Zr2TaCo2Si3 (Cmc21)

The starting structure is that of Zr3Co2Si3 (Cmcm), with 1/3 of the Zr replaced by Ta in one ordered arrangement.

Structure relaxed by PBEsol in a DFT program. Relaxed separately: the machine-learned potential PET-OMat-S.

Computing times, on virtual CPUs of a shared Intel Xeon (Granite Rapids) server
Method | k-points | One run
PBEsol | 10×10×3 | 3.7 min on 2 CPUs
r2SCAN | 10×10×3 | 5.5 min on 2 CPUs
PET-OMat-S | n/a | under 1 s on 1 CPU
One run is the wall time to compute the 16-atom cell from scratch, at fixed geometry with those k-points, plus any analysis of its bands, orbitals and charges, which differs between methods.

The density of states is a broadened average over interpolated bands, and can be 20% or more from the value at the Fermi level itself. The properties listed below are for a state with no moment on Co. The k-mesh alone can make changes of about 3% in the density of states, so its trend here is hardly resolved.

The crystal is orthorhombic (Cmc21). Its primitive cell in POSCAR format:
Zr2TaCo2Si3
1.0
-5.2763 0.0002 0
3.9557 3.4916 0
0 0 -12.6376
Si Co Zr Ta
6 4 4 2
Direct
0.6154 0.3846 0.5393
0.3952 0.6048 0.4577
0.6048 0.3952 0.9577
0.3846 0.6154 0.0393
0.3396 0.6604 0.7539
0.6604 0.3396 0.2539
0.7738 0.2262 0.081
0.2181 0.7819 0.9159
0.7819 0.2181 0.4159
0.2262 0.7738 0.581
0.9298 0.0702 0.6168
0.0702 0.9298 0.1168
0.636 0.364 0.7513
0.364 0.636 0.2513
0.0746 0.9254 0.3841
0.9254 0.0746 0.8841

At 0 K, PET-OMat-S finds no imaginary vibration in a supercell of 64 atoms.

Property | Method and value
Formation energy (eV/atom) | PBEsol gives −0.870, PET-OMat-S gives −0.795
Volume per atom (Å³) | PBEsol gives 14.55, PET-OMat-S gives 14.96
Bulk modulus (GPa) | PET-OMat-S gives 172
Density of states within 0.4 eV of E_F (states/eV per atom) | PBEsol gives 0.64

It has no band gap in PBEsol, and the states at the Fermi level are mainly Co d and Zr d.